Relaxed structures: Y2Sc2AlPN4

Films of Y2Sc2AlPN4 with (010) faces were cut to different thicknesses. Each has the bulk's composition, and bare surfaces. Indices refer to the conventional cell of the ordered crystal (Imm2). The in-plane lattice was held at the bulk's, and all atoms relaxed.

The (010) surface of Y2Sc2AlPN4 (Imm2), 4.5 Å film, relaxed in PBEsol (Quantum ESPRESSO):
20
Lattice="3.4279 0 0 0 18.3158 0 0 0 15.2697" pbc="T T F"
P 0 0.165 6.149
Y 1.714 16.159 6.05
Sc 1.714 12.802 6.325
N 0 14.729 6.307
N 0 11.68 6.449
N 0 3.75 6.789
Y 1.714 5.328 6.755
N 0 7.3 6.831
Sc 1.714 2.209 6.911
Al 1.714 8.299 7.028
Al 0 17.457 8.241
Sc 0 11.367 8.359
N 1.714 16.458 8.439
N 1.714 12.908 8.481
Y 0 14.486 8.515
N 1.714 2.522 8.821
Sc 0 3.644 8.945
N 1.714 5.571 8.963
P 1.714 9.323 9.121
Y 0 7.001 9.219

The (010) surface of Y2Sc2AlPN4 (Imm2), 6.8 Å film, relaxed in PBEsol (Quantum ESPRESSO):
30
Lattice="3.4279 0 0 0 18.3158 0 0 0 17.5393" pbc="T T F"
Y 1.714 5.393 6.442
N 0 7.445 6.364
Y 1.714 16.092 6.41
N 0 14.674 6.491
P 0 0.141 6.567
N 0 3.844 6.579
Al 1.714 8.447 6.568
Sc 1.714 12.628 6.579
N 0 11.504 6.67
Sc 1.714 2.215 6.833
N 1.714 2.586 8.77
Sc 0 3.884 8.77
N 1.714 5.571 8.77
Y 0 7.194 8.77
P 1.714 9.312 8.77
Sc 0 11.264 8.77
N 1.714 12.799 8.77
Y 0 14.391 8.77
N 1.714 16.322 8.77
Al 0 17.489 8.77
Sc 1.714 2.215 10.706
N 0 11.504 10.87
P 0 0.141 10.972
N 0 3.844 10.96
Al 1.714 8.447 10.972
Sc 1.714 12.628 10.96
N 0 14.674 11.048
Y 1.714 5.393 11.097
Y 1.714 16.092 11.129
N 0 7.445 11.176

The (010) surface of Y2Sc2AlPN4 (Imm2), 9.1 Å film, relaxed in PBEsol (Quantum ESPRESSO):
40
Lattice="3.4279 0 0 0 18.3158 0 0 0 19.809" pbc="T T F"
Y 1.714 15.765 6.042
P 0 0.098 6.104
N 0 14.312 6.31
N 0 4.064 6.548
Y 1.714 5.778 6.591
Sc 1.714 2.467 6.659
N 0 7.767 6.805
Sc 1.714 12.186 6.76
N 0 10.874 6.934
Al 1.714 9.032 7.068
Al 0 17.392 8.186
N 1.714 16.197 8.304
N 1.714 2.702 8.603
Y 0 14.356 8.575
Sc 0 3.937 8.723
N 1.714 5.692 8.845
N 1.714 12.727 8.79
Y 0 7.256 9.096
Sc 0 11.216 9.217
P 1.714 9.339 9.52
P 0 0.181 10.289
Sc 1.714 2.058 10.593
Y 1.714 16.414 10.713
N 0 3.569 11.019
N 0 14.85 10.964
Sc 1.714 13.095 11.086
Y 1.714 5.199 11.234
N 0 11.86 11.206
N 0 7.039 11.505
Al 1.714 8.234 11.623
Al 0 18.19 12.741
N 1.714 1.716 12.875
Sc 0 3.028 13.049
N 1.714 16.924 13.004
Sc 0 11.625 13.15
Y 0 14.936 13.218
N 1.714 13.221 13.261
N 1.714 5.155 13.499
P 1.714 9.256 13.705
Y 0 6.607 13.767
